Relaxed structures: Pt3TeS3Se2

In Pt3TeS3Se2, every Pt atom was replaced by Pd or Sn. Each began in the structure of Pt3TeS3Se2, and the atoms and the lattice relaxed within its symmetry.

Pt3TeS3Se2 (Cm), relaxed in r2SCAN+D3(BJ) (our DFT code):
{"group": "Cm", "cell": {"a": 12.016, "b": 3.7, "c": 8.187, "beta": 96.33}, "sites": [["Pt", "2a", 0.1168, 0, 0.2177], ["Pt", "2a", 0.2785, 0.5, 0.5482], ["Pt", "2a", 0.4487, 0, 0.8897], ["S", "2a", 0.1408, 0.5, 0.0328], ["S", "2a", 0.3055, 0, 0.3584], ["S", "2a", 0.4654, 0.5, 0.6985], ["Se", "2a", 0.084, 0.5, 0.4105], ["Se", "2a", 0.421, 0.5, 0.0853], ["Te", "2a", 0.2393, 0, 0.7588]]}

Pt3TeS3Se2 (Cm), relaxed in rVV10 (our DFT code):
{"group": "Cm", "cell": {"a": 12.084, "b": 3.783, "c": 8.299, "beta": 95.07}, "sites": [["Pt", "2a", 0.1166, 0, 0.2183], ["Pt", "2a", 0.2791, 0.5, 0.5473], ["Pt", "2a", 0.4486, 0, 0.8897], ["S", "2a", 0.142, 0.5, 0.032], ["S", "2a", 0.3071, 0, 0.3561], ["S", "2a", 0.4675, 0.5, 0.6968], ["Se", "2a", 0.0822, 0.5, 0.413], ["Se", "2a", 0.4188, 0.5, 0.0872], ["Te", "2a", 0.2381, 0, 0.7594]]}

Pt3TeS3Se2 (Cm), relaxed in HSE06+D3(BJ) (our DFT code):
{"group": "Cm", "cell": {"a": 11.37, "b": 3.678, "c": 7.926, "beta": 92.41}, "sites": [["Pt", "2a", 0.1164, 0, 0.2188], ["Pt", "2a", 0.2795, 0.5, 0.5462], ["Pt", "2a", 0.4495, 0, 0.8893], ["S", "2a", 0.1452, 0.5, 0.0297], ["S", "2a", 0.3102, 0, 0.3522], ["S", "2a", 0.4703, 0.5, 0.6934], ["Se", "2a", 0.0787, 0.5, 0.4173], ["Se", "2a", 0.4154, 0.5, 0.0899], ["Te", "2a", 0.235, 0, 0.7631]]}

Pt3TeS3Se2 (Cm), relaxed in LDA (SIESTA):
{"group": "Cm", "cell": {"a": 11.429, "b": 3.706, "c": 7.965, "beta": 92.29}, "sites": [["Pt", "2a", 0.1177, 0, 0.218], ["Pt", "2a", 0.2816, 0.5, 0.5442], ["Pt", "2a", 0.4506, 0, 0.8878], ["S", "2a", 0.1449, 0.5, 0.0293], ["S", "2a", 0.3109, 0, 0.3514], ["S", "2a", 0.4713, 0.5, 0.6928], ["Se", "2a", 0.0765, 0.5, 0.42], ["Se", "2a", 0.4132, 0.5, 0.0922], ["Te", "2a", 0.2333, 0, 0.7643]]}

Pd3TeS3Se2 (Cm), relaxed in rVV10 (our DFT code):
{"group": "Cm", "cell": {"a": 11.79, "b": 3.79, "c": 8.172, "beta": 92.88}, "sites": [["Pd", "2a", 0.1167, 0, 0.2193], ["Pd", "2a", 0.2801, 0.5, 0.5439], ["Pd", "2a", 0.4486, 0, 0.891], ["S", "2a", 0.1449, 0.5, 0.0273], ["S", "2a", 0.3111, 0, 0.3501], ["S", "2a", 0.4711, 0.5, 0.6944], ["Se", "2a", 0.0779, 0.5, 0.4184], ["Se", "2a", 0.4143, 0.5, 0.0931], ["Te", "2a", 0.2351, 0, 0.7625]]}

Pd3TeS3Se2 (Cm), relaxed in HSE06+D3(BJ) (our DFT code):
{"group": "Cm", "cell": {"a": 11.173, "b": 3.669, "c": 7.84, "beta": 91.12}, "sites": [["Pd", "2a", 0.1164, 0, 0.2197], ["Pd", "2a", 0.2802, 0.5, 0.5433], ["Pd", "2a", 0.4494, 0, 0.8907], ["S", "2a", 0.1477, 0.5, 0.0266], ["S", "2a", 0.3136, 0, 0.3469], ["S", "2a", 0.4729, 0.5, 0.6918], ["Se", "2a", 0.0752, 0.5, 0.4215], ["Se", "2a", 0.4117, 0.5, 0.0947], ["Te", "2a", 0.2329, 0, 0.7647]]}

Sn3TeS3Se2 (Cm), relaxed in rVV10 (our DFT code):
{"group": "Cm", "cell": {"a": 13.824, "b": 3.877, "c": 9.094, "beta": 102.98}, "sites": [["S", "2a", 0.1406, 0.5, 0.0292], ["S", "2a", 0.3087, 0, 0.3559], ["S", "2a", 0.4741, 0.5, 0.694], ["Se", "2a", 0.0814, 0.5, 0.4172], ["Se", "2a", 0.4158, 0.5, 0.0891], ["Sn", "2a", 0.1137, 0, 0.22], ["Sn", "2a", 0.2835, 0.5, 0.5441], ["Sn", "2a", 0.4484, 0, 0.8888], ["Te", "2a", 0.2337, 0, 0.7616]]}

Sn3TeS3Se2 (Cm), relaxed in HSE06+D3(BJ) (our DFT code):
{"group": "Cm", "cell": {"a": 13.534, "b": 3.756, "c": 8.805, "beta": 103.94}, "sites": [["S", "2a", 0.1394, 0.5, 0.0298], ["S", "2a", 0.3066, 0, 0.3571], ["S", "2a", 0.4728, 0.5, 0.6942], ["Se", "2a", 0.0819, 0.5, 0.4161], ["Se", "2a", 0.4175, 0.5, 0.0876], ["Sn", "2a", 0.1143, 0, 0.2203], ["Sn", "2a", 0.2825, 0.5, 0.5468], ["Sn", "2a", 0.4489, 0, 0.8877], ["Te", "2a", 0.2361, 0, 0.7605]]}

Sn3TeS3Se2 (Cm), relaxed in LDA (SIESTA):
{"group": "Cm", "cell": {"a": 13.292, "b": 3.799, "c": 8.804, "beta": 101.65}, "sites": [["S", "2a", 0.144, 0.5, 0.0268], ["S", "2a", 0.3111, 0, 0.3523], ["S", "2a", 0.477, 0.5, 0.6903], ["Se", "2a", 0.0778, 0.5, 0.4209], ["Se", "2a", 0.4129, 0.5, 0.0915], ["Sn", "2a", 0.114, 0, 0.2207], ["Sn", "2a", 0.2828, 0.5, 0.5443], ["Sn", "2a", 0.449, 0, 0.8882], ["Te", "2a", 0.2315, 0, 0.765]]}

Pd3TeS3Se2 (Cm), held on the lattice of Pt3TeS3Se2, relaxed in r2SCAN+D3(BJ) (our DFT code):
{"group": "Cm", "cell": {"a": 12.017, "b": 3.7, "c": 8.189, "beta": 96.34}, "sites": [["Pd", "2a", 0.1182, 0, 0.2166], ["Pd", "2a", 0.2786, 0.5, 0.5467], ["Pd", "2a", 0.448, 0, 0.8917], ["S", "2a", 0.1424, 0.5, 0.0285], ["S", "2a", 0.3072, 0, 0.3573], ["S", "2a", 0.4656, 0.5, 0.7001], ["Se", "2a", 0.0831, 0.5, 0.41], ["Se", "2a", 0.4196, 0.5, 0.0887], ["Te", "2a", 0.2372, 0, 0.7605]]}

Pd3TeS3Se2 (Cm), held on the lattice of Pt3TeS3Se2, relaxed in rVV10 (our DFT code):
{"group": "Cm", "cell": {"a": 12.083, "b": 3.783, "c": 8.297, "beta": 95.06}, "sites": [["Pd", "2a", 0.1175, 0, 0.2179], ["Pd", "2a", 0.2796, 0.5, 0.5451], ["Pd", "2a", 0.4482, 0, 0.8914], ["S", "2a", 0.1432, 0.5, 0.0284], ["S", "2a", 0.3091, 0, 0.3541], ["S", "2a", 0.4683, 0.5, 0.698], ["Se", "2a", 0.0808, 0.5, 0.4137], ["Se", "2a", 0.4169, 0.5, 0.0907], ["Te", "2a", 0.2363, 0, 0.7606]]}

Pd3TeS3Se2 (Cm), held on the lattice of Pt3TeS3Se2, relaxed in HSE06+D3(BJ) (our DFT code):
{"group": "Cm", "cell": {"a": 11.367, "b": 3.679, "c": 7.929, "beta": 92.44}, "sites": [["Pd", "2a", 0.117, 0, 0.2186], ["Pd", "2a", 0.2797, 0.5, 0.5443], ["Pd", "2a", 0.4489, 0, 0.8911], ["S", "2a", 0.1466, 0.5, 0.0271], ["S", "2a", 0.3119, 0, 0.3498], ["S", "2a", 0.4709, 0.5, 0.6946], ["Se", "2a", 0.0775, 0.5, 0.4179], ["Se", "2a", 0.4137, 0.5, 0.093], ["Te", "2a", 0.2339, 0, 0.7635]]}
